Computed properties of Mn2NH (R-3m)

Mn2NH was derived from Mn2NF (R-3m; itself made from MnO by substitution) by replacing F by H.

PBE: plane-wave DFT (VASP), gave the structure
HSEsol: hybrid DFT (our DFT code), at the PBE geometry
r2SCAN: meta-GGA DFT (our DFT code), relaxed for itself

Computing times, on virtual CPUs of a shared Intel Xeon (Granite Rapids) server
Method | k-points | One run
PBE (VASP) | 13×13×13 | not given
r2SCAN (our DFT code) | 13×13×13 | 70 s on 1 CPU
HSEsol (our DFT code) | 8×8×8 | 2.1 min on 2 CPUs
One run is the wall time to compute the 4-atom cell from scratch, at fixed geometry with those k-points, plus any analysis of its bands, orbitals and charges, which differs between methods.

The density of states is a broadened average over interpolated bands, and can be 20% or more from the value at the Fermi level itself. The formation energy's elemental references include antiferromagnetic fcc Mn. The Fermi velocity is from interpolated bands, which at times puts it 10 to 20% too low. Bulk Mn2NH was computed with parallel spins. At its relaxed geometry under PBE, the lower of two antiparallel starts ends about 30 meV per magnetic atom higher, and no other order was tried.

Property | Method and value
Formation energy (eV/atom) | PBE gives −0.180
Spin moment per atom (μB) | PBE gives 0.92, HSEsol gives 1.57, r2SCAN gives 1.43
Volume per atom (Å³) | PBE gives 7.63
Density of states at E_F (states/eV per atom) | PBE gives 0.47, r2SCAN gives 0.44
Mean Fermi velocity (10⁵ m/s) | PBE gives 3.0, r2SCAN gives 3.4

It has no band gap in PBE, and the states at the Fermi level are mainly Mn d. Local-orbital PBEsol in the program SIESTA disagrees on the formation energy, giving −0.464 eV/atom.

The crystal is trigonal (R-3m). Its primitive cell in POSCAR format:
Mn2NH
1.0
-1.3894 -2.4064 0
-2.7787 0 0
1.3894 -0.8021 -4.5623
N H Mn
1 1 2
Direct
0 0 0
0.5 0 0.5
0.2507 0.4986 0.2479
0.7493 0.5014 0.7521